Relaxed structures: CaIn

In CaIn, every Ca atom was replaced by Li or Gd. Each began in the structure of CaIn, and the atoms and the lattice relaxed within its symmetry.

CaIn (Pm-3m), unstable to distortion according to a learned potential, relaxed in PBEsol (VASP):
{"group": "Pm-3m", "cell": {"a": 3.797}, "sites": [["Ca", "1a", 0, 0, 0], ["In", "1b", 0.5, 0.5, 0.5]]}

CaIn (Pm-3m), unstable to distortion according to a learned potential, relaxed in PBE (SIESTA):
{"group": "Pm-3m", "cell": {"a": 3.886}, "sites": [["Ca", "1a", 0, 0, 0], ["In", "1b", 0.5, 0.5, 0.5]]}

LiIn (Pm-3m), relaxed in PBEsol (VASP):
{"group": "Pm-3m", "cell": {"a": 3.349}, "sites": [["In", "1b", 0.5, 0.5, 0.5], ["Li", "1a", 0, 0, 0]]}

LiIn (Pm-3m), relaxed in LDA (GPAW):
{"group": "Pm-3m", "cell": {"a": 3.291}, "sites": [["In", "1b", 0.5, 0.5, 0.5], ["Li", "1a", 0, 0, 0]]}

LiIn (Pm-3m), relaxed in r2SCAN (VASP):
{"group": "Pm-3m", "cell": {"a": 3.382}, "sites": [["In", "1b", 0.5, 0.5, 0.5], ["Li", "1a", 0, 0, 0]]}

LiIn (Pm-3m), relaxed in PBE (SIESTA):
{"group": "Pm-3m", "cell": {"a": 3.423}, "sites": [["In", "1b", 0.5, 0.5, 0.5], ["Li", "1a", 0, 0, 0]]}

GdIn (Pm-3m), held on the lattice of CaIn, spin-polarized, relaxed in PBEsol (VASP):
{"group": "Pm-3m", "cell": {"a": 3.797}, "sites": [["Gd", "1a", 0, 0, 0], ["In", "1b", 0.5, 0.5, 0.5]]}

GdIn (Pm-3m), held on the lattice of CaIn, spin-polarized, relaxed in r2SCAN (VASP):
{"group": "Pm-3m", "cell": {"a": 3.844}, "sites": [["Gd", "1a", 0, 0, 0], ["In", "1b", 0.5, 0.5, 0.5]]}
